Crystal record: MgSc3Ag4 (Im-3m)

MgSc3Ag4 was modelled from ScAg (Pm-3m) by replacing 25% of the Sc by Mg in an ordered pattern.

Method
Structure relaxed by PBE in the program VASP. Relaxed separately: the machine-learned potential PET-MAD-S 1.6.

Computing times, on virtual CPUs of a shared server
Method | k-points | One run
PBE (VASP) | 8×8×8 | 96 s on 1 CPU
revTPSS (VASP) | 8×8×8 | 4.4 min on 2 CPUs
PET-MAD-S 1.6 | n/a | under 1 s on 1 CPU
One run is the wall time to compute the 8-atom cell from scratch, at fixed geometry with those k-points, plus any analysis of its bands, orbitals and charges, which differs between methods.

The density of states is a broadened average over interpolated bands, and can be 20% or more from the value at the Fermi level itself. A review of the runs doubts the density of states, as the average over energy may be far from the value at the Fermi level itself, and can even change the other way.

Structure
The crystal is cubic (Im-3m). Its primitive cell in POSCAR format:
MgSc3Ag4
1.0
3.4187 3.4187 3.4187
-3.4187 3.4187 -3.4187
-3.4187 -3.4187 3.4187
Mg Sc Ag
1 3 4
Direct
0.5 0 0
0.5 0.5 0.5
0 0 0.5
0 0.5 0
0 0 0
0 0.5 0.5
0.5 0 0.5
0.5 0.5 0

Stability
At 0 K, PBE finds no imaginary vibration at the zone centre. Its PBE energy of mixing from ScAg and MgAg in the Pm-3m structure is +22 meV/atom.

Properties
Property | Method and value
Formation energy (eV/atom) | PBE gives −0.254, PET-MAD-S 1.6 gives −0.225
Volume per atom (Å³) | PBE gives 19.98, PET-MAD-S 1.6 gives 19.73
Bulk modulus (GPa) | PBE gives 75, PET-MAD-S 1.6 gives 74
Density of states within 0.4 eV of E_F (states/eV per atom) | PBE gives 0.87
Shear modulus (GPa) | PBE gives 28, PET-MAD-S 1.6 gives 30
Debye temperature from elasticity (K) | PBE gives 263, PET-MAD-S 1.6 gives 269

It has no band gap in PBE.